Relaxed structures: GeSn2C2

Hydrostatic pressure was applied to GeSn2C2. The atoms and the lattice relaxed at each pressure.

GeSn2C2 (Imm2), unstable to distortion according to a learned potential, relaxed in rev-vdW-DF2 (VASP):
{"group": "Imm2", "cell": {"a": 2.991, "b": 3.006, "c": 39.073}, "sites": [["C", "2a", 0, 0, 0.009], ["C", "2a", 0, 0, 0.2294], ["C", "2a", 0, 0, 0.7712], ["C", "2b", 0, 0.5, 0.2504], ["Ge", "2a", 0, 0, 0.5949], ["Ge", "2b", 0, 0.5, 0.0383], ["Sn", "2a", 0, 0, 0.3905], ["Sn", "2b", 0, 0.5, 0.4676], ["Sn", "2b", 0, 0.5, 0.6846], ["Sn", "2b", 0, 0.5, 0.814]]}

GeSn2C2 (Imm2), unstable to distortion according to a learned potential, relaxed in LDA (SIESTA):
{"group": "Imm2", "cell": {"a": 2.964, "b": 2.976, "c": 38.373}, "sites": [["C", "2a", 0, 0, 0.2498], ["C", "2b", 0, 0.5, 0.0094], ["C", "2b", 0, 0.5, 0.2288], ["C", "2b", 0, 0.5, 0.7707], ["Ge", "2a", 0, 0, 0.0393], ["Ge", "2b", 0, 0.5, 0.5964], ["Sn", "2a", 0, 0, 0.4675], ["Sn", "2a", 0, 0, 0.6836], ["Sn", "2a", 0, 0, 0.814], ["Sn", "2b", 0, 0.5, 0.3906]]}

GeSn2C2 (Imm2), at 0.5 GPa, relaxed in rev-vdW-DF2 (VASP):
{"group": "Imm2", "cell": {"a": 2.984, "b": 3.0, "c": 38.907}, "sites": [["C", "2a", 0, 0, 0.2501], ["C", "2b", 0, 0.5, 0.0093], ["C", "2b", 0, 0.5, 0.2291], ["C", "2b", 0, 0.5, 0.7709], ["Ge", "2a", 0, 0, 0.0388], ["Ge", "2b", 0, 0.5, 0.5956], ["Sn", "2a", 0, 0, 0.4677], ["Sn", "2a", 0, 0, 0.684], ["Sn", "2a", 0, 0, 0.8139], ["Sn", "2b", 0, 0.5, 0.3906]]}

GeSn2C2 (Imm2), at 0.5 GPa, relaxed in LDA (SIESTA):
{"group": "Imm2", "cell": {"a": 2.957, "b": 2.972, "c": 38.247}, "sites": [["C", "2a", 0, 0, 0.2496], ["C", "2b", 0, 0.5, 0.0095], ["C", "2b", 0, 0.5, 0.2286], ["C", "2b", 0, 0.5, 0.7706], ["Ge", "2a", 0, 0, 0.0396], ["Ge", "2b", 0, 0.5, 0.5969], ["Sn", "2a", 0, 0, 0.4675], ["Sn", "2a", 0, 0, 0.6832], ["Sn", "2a", 0, 0, 0.814], ["Sn", "2b", 0, 0.5, 0.3906]]}

GeSn2C2 (Imm2), at 1 GPa, relaxed in rev-vdW-DF2 (VASP):
{"group": "Imm2", "cell": {"a": 2.976, "b": 2.995, "c": 38.767}, "sites": [["C", "2a", 0, 0, 0.0095], ["C", "2a", 0, 0, 0.2288], ["C", "2a", 0, 0, 0.7708], ["C", "2b", 0, 0.5, 0.2499], ["Ge", "2a", 0, 0, 0.5961], ["Ge", "2b", 0, 0.5, 0.0391], ["Sn", "2a", 0, 0, 0.3907], ["Sn", "2b", 0, 0.5, 0.4677], ["Sn", "2b", 0, 0.5, 0.6835], ["Sn", "2b", 0, 0.5, 0.8139]]}

GeSn2C2 (Imm2), at 1 GPa, relaxed in LDA (SIESTA):
{"group": "Imm2", "cell": {"a": 2.95, "b": 2.968, "c": 38.132}, "sites": [["C", "2a", 0, 0, 0.0097], ["C", "2a", 0, 0, 0.2284], ["C", "2a", 0, 0, 0.7704], ["C", "2b", 0, 0.5, 0.2494], ["Ge", "2a", 0, 0, 0.5974], ["Ge", "2b", 0, 0.5, 0.0399], ["Sn", "2a", 0, 0, 0.3906], ["Sn", "2b", 0, 0.5, 0.4675], ["Sn", "2b", 0, 0.5, 0.6828], ["Sn", "2b", 0, 0.5, 0.8139]]}

GeSn2C2 (Imm2), at 1.5 GPa, relaxed in rev-vdW-DF2 (VASP):
{"group": "Imm2", "cell": {"a": 2.968, "b": 2.99, "c": 38.635}, "sites": [["C", "2a", 0, 0, 0.0097], ["C", "2a", 0, 0, 0.2285], ["C", "2a", 0, 0, 0.7706], ["C", "2b", 0, 0.5, 0.2497], ["Ge", "2a", 0, 0, 0.5967], ["Ge", "2b", 0, 0.5, 0.0394], ["Sn", "2a", 0, 0, 0.3907], ["Sn", "2b", 0, 0.5, 0.4677], ["Sn", "2b", 0, 0.5, 0.683], ["Sn", "2b", 0, 0.5, 0.8139]]}

GeSn2C2 (Imm2), at 1.5 GPa, relaxed in LDA (SIESTA):
{"group": "Imm2", "cell": {"a": 2.943, "b": 2.964, "c": 38.027}, "sites": [["C", "2a", 0, 0, 0.0099], ["C", "2a", 0, 0, 0.2282], ["C", "2a", 0, 0, 0.7703], ["C", "2b", 0, 0.5, 0.2493], ["Ge", "2a", 0, 0, 0.5978], ["Ge", "2b", 0, 0.5, 0.0401], ["Sn", "2a", 0, 0, 0.3906], ["Sn", "2b", 0, 0.5, 0.4674], ["Sn", "2b", 0, 0.5, 0.6824], ["Sn", "2b", 0, 0.5, 0.814]]}
